Relaxed structures: Cd3ZnTe4

One point defect at a time was put into Cd3ZnTe4: Cd-on-Zn antisite; Te vacancy; Cd interstitial. The perfect cell has 32 atoms. Its lattice was held, and the atoms relaxed.

A neutral Cd-on-Zn antisite in Cd3ZnTe4 (P-43m), 32-atom cell, relaxed in r2SCAN (VASP):
{"group": "I-43m", "cell": {"a": 12.89}, "sites": [["Cd", "2a", 0, 0, 0], ["Cd", "24g", 0.0003, 0.2524, 0.2524], ["Te", "8c", 0.1266, 0.1266, 0.8734], ["Te", "24g", 0.1186, 0.1186, 0.3798], ["Zn", "6b", 0, 0, 0.5]]}

A neutral Cd-on-Zn antisite in Cd3ZnTe4 (P-43m), 32-atom cell, relaxed in PBEsol (VASP):
{"group": "I-43m", "cell": {"a": 12.772}, "sites": [["Cd", "2a", 0, 0, 0], ["Cd", "24g", 0.0004, 0.2523, 0.2523], ["Te", "8c", 0.1266, 0.1266, 0.8734], ["Te", "24g", 0.1187, 0.1187, 0.3797], ["Zn", "6b", 0, 0, 0.5]]}

A neutral Te vacancy in Cd3ZnTe4 (P-43m), 32-atom cell, relaxed in r2SCAN (VASP):
{"group": "R3m", "cell": {"a": 18.23, "c": 11.163}, "sites": [["Cd", "9b", 0.0842, 0.1684, 0.1652], ["Cd", "9b", 0.1173, 0.0587, 0.8346], ["Cd", "18c", 0.0012, 0.2555, 0.5074], ["Te", "9b", 0.082, 0.1641, 0.4214], ["Te", "9b", 0.1679, 0.3357, 0.0715], ["Te", "9b", 0.1728, 0.0864, 0.0841], ["Te", "18c", 0.0033, 0.2404, 0.7607], ["Zn", "3a", 0, 0, 0.4395], ["Zn", "9b", 0.0024, 0.5012, 0.4941]]}

A neutral Te vacancy in Cd3ZnTe4 (P-43m), 32-atom cell, relaxed in PBEsol (VASP):
{"group": "R3m", "cell": {"a": 18.062, "c": 11.06}, "sites": [["Cd", "9b", 0.0841, 0.1682, 0.165], ["Cd", "9b", 0.1165, 0.0583, 0.8341], ["Cd", "18c", 0.0014, 0.2556, 0.5077], ["Te", "9b", 0.0825, 0.1649, 0.421], ["Te", "9b", 0.1679, 0.3359, 0.0716], ["Te", "9b", 0.1727, 0.0863, 0.0832], ["Te", "18c", 0.0028, 0.2396, 0.7612], ["Zn", "3a", 0, 0, 0.4396], ["Zn", "9b", 0.0024, 0.5012, 0.4943]]}

A neutral Cd interstitial in Cd3ZnTe4 (P-43m), 32-atom cell, relaxed in r2SCAN (VASP):
{"group": "I-43m", "cell": {"a": 12.89}, "sites": [["Cd", "2a", 0, 0, 0], ["Cd", "12d", 0, 0.25, 0.5], ["Cd", "12e", 0, 0, 0.2475], ["Te", "8c", 0.14, 0.14, 0.14], ["Te", "24g", 0.1279, 0.1279, 0.6307], ["Zn", "8c", 0.2422, 0.2422, 0.7578]]}

A neutral Cd interstitial in Cd3ZnTe4 (P-43m), 32-atom cell, relaxed in PBEsol (VASP):
{"group": "I-43m", "cell": {"a": 12.772}, "sites": [["Cd", "2a", 0, 0, 0], ["Cd", "12d", 0, 0.25, 0.5], ["Cd", "12e", 0, 0, 0.2467], ["Te", "8c", 0.1398, 0.1398, 0.1398], ["Te", "24g", 0.1276, 0.1276, 0.6305], ["Zn", "8c", 0.2416, 0.2416, 0.7584]]}
